Relaxed structures: Pd3Au

Films of Pd3Au with (111) faces were cut to different thicknesses. Each has the bulk's composition, and bare surfaces. The in-plane lattice was held at the bulk's, and all atoms relaxed.

The (111) surface of Pd3Au (Pm-3m), 4.5 Å film, relaxed in PBEsol (VASP):
8
Lattice="5.5515 0 0 -2.7758 4.8078 0 0 0 15.266" pbc="T T F"
Au -1.388 4.006 6.431
Pd 0.001 1.603 6.52
Pd 2.775 1.603 6.52
Pd 1.388 4.005 6.52
Pd 1.388 0.802 8.746
Pd 0.001 3.205 8.746
Pd 2.775 3.205 8.746
Au 4.164 0.801 8.835

The (111) surface of Pd3Au (Pm-3m), 6.8 Å film, relaxed in PBEsol (VASP):
12
Lattice="5.5515 0 0 -2.7758 4.8078 0 0 0 17.532" pbc="T T F"
Au -1.388 4.006 6.427
Pd 0.008 1.607 6.517
Pd 2.768 1.607 6.517
Pd 1.388 3.997 6.517
Pd 1.388 0.801 8.766
Au 4.164 0.801 8.766
Pd 0 3.205 8.766
Pd 2.776 3.205 8.766
Pd -1.388 2.413 11.015
Pd -2.768 4.803 11.015
Pd -0.008 4.803 11.015
Au 1.388 2.404 11.105

The (111) surface of Pd3Au (Pm-3m), 9.1 Å film, relaxed in PBEsol (VASP):
16
Lattice="5.5515 0 0 -2.7758 4.8078 0 0 0 19.798" pbc="T T F"
Au -1.388 4.006 6.444
Pd 0.01 1.608 6.526
Pd 2.766 1.608 6.526
Pd 1.388 3.995 6.526
Pd 1.388 0.797 8.772
Au 4.164 0.801 8.767
Pd -0.004 3.207 8.772
Pd 2.779 3.207 8.772
Pd -1.388 2.408 11.026
Au 1.388 2.404 11.031
Pd -2.772 4.806 11.026
Pd -0.004 4.806 11.026
Pd -0.01 1.597 13.272
Pd 2.786 1.597 13.272
Pd 1.388 4.018 13.272
Au -1.388 4.006 13.354
